Orthorhombic WGeSi2O8 from first principles

WGeSi2O8 was derived from SnGeSi2O8 (Pmmm; itself made from SnO2 by substitution) by replacing Sn by W.

Structure relaxed by r2SCAN in the program VASP. Relaxed separately: the machine-learned potential PET-OMat-S.

Computing times, on virtual CPUs of a shared server
Method | k-points | One run
r2SCAN (VASP) | 12×5×5 | not given
r2SCAN (GPAW) | 12×5×5 | 5.4 min on 8 CPUs
SCAN (VASP) | 12×5×5 | not given
PET-OMat-S | n/a | under 1 s on 1 CPU
One run is the wall time to compute the 12-atom cell from scratch, at fixed geometry with those k-points, plus any analysis of its bands, orbitals and charges, which differs between methods.

A machine-learned potential finds that this structure, once disturbed, distorts and gains at least 16 meV per atom. The density of states is a broadened average over interpolated bands, and can be 20% or more from the value at the Fermi level itself.

The crystal is orthorhombic (Pmmm). Its primitive cell in extended XYZ format, in Å:
12
Lattice="0 2.7316 0 6.2361 0 0 0 0 -6.46" pbc="T T T"
O 3.118 1.366 -1.79
O 3.118 1.366 -4.67
O 1.826 0 0
O 4.41 0 0
O 0 1.366 -5.236
O 0 1.366 -1.224
O 5.116 0 -3.23
O 1.12 0 -3.23
Si 0 0 0
Si 0 1.366 -3.23
Ge 3.118 1.366 0
W 3.118 0 -3.23

At 0 K, PET-OMat-S finds it unstable, with imaginary vibration at the zone centre (down to 203i cm⁻¹).

Formation energy (eV/atom): r2SCAN gives −2.259
Volume per atom (Å³): r2SCAN gives 9.17, PET-OMat-S gives 9.65
Bulk modulus (GPa): PET-OMat-S gives 223
Density of states within 0.4 eV of E_F (states/eV per atom): r2SCAN gives 0.20

It has no band gap in r2SCAN, and the states at the Fermi level are mainly W d.